Tetragonal Cu3Zn2S5 from first principles

This crystal was derived from Mg3Zn2O5 (I4/mmm; itself made from MgO by substitution) by replacing O by S, then replacing Mg by Cu.

How was it computed?
The DFT code relaxed the cell in PBEsol, with the DFT code's soft PAW datasets, plane waves to 420 eV, Gaussian smearing of 0.1 eV. A copy was also relaxed with the machine-learned potential SevenNet-l3i5.

Computing times, on virtual CPUs of a shared Intel Xeon (Granite Rapids) server
Method | k-points | One run
PBEsol | 9×9×9 | 96 s on 1 CPU
SevenNet-l3i5 | n/a | under 1 s on 1 CPU
One run is the wall time to compute the 10-atom cell from scratch, at fixed geometry with those k-points, plus any analysis of its bands, orbitals and charges, which differs between methods.

A machine-learned potential finds that this structure, once disturbed, distorts and gains at least 35 meV per atom. The density of states is a broadened average over interpolated bands, and can be 20% or more from the value at the Fermi level itself. The formation energy's elemental references include the S8 molecule.

Where are the atoms?
The crystal is tetragonal (I4/mmm). Its primitive cell in fractional coordinates:
a, b, c = 3.462, 3.462, 12.44 Å; α, β, γ = 98°, 98°, 90°
S 0.1017 0.1017 0.2035
S 0.7023 0.7023 0.4046
S 0.2977 0.2977 0.5954
S 0.8983 0.8983 0.7965
S 0.5 0.5 0
Cu 0 0 0
Cu 0.1998 0.1998 0.3996
Cu 0.8002 0.8002 0.6004
Zn 0.6007 0.6007 0.2013
Zn 0.3993 0.3993 0.7987

What does the calculation predict?
Property | Method and value
Formation energy (eV/atom) | PBEsol gives −0.298, SevenNet-l3i5 gives −0.219
Volume per atom (Å³) | PBEsol gives 14.62, SevenNet-l3i5 gives 15.55
Bulk modulus (GPa) | SevenNet-l3i5 gives 92
Density of states at E_F (states/eV per atom) | PBEsol gives 0.45

It has no band gap in PBEsol, and the states at the Fermi level are mainly S p and Cu d.

What is known of its stability?
At 0 K, PBEsol finds no imaginary vibration at the zone centre, though SevenNet-l3i5 finds it unstable, with imaginary vibration in a supercell of 40 atoms (down to 91i cm⁻¹).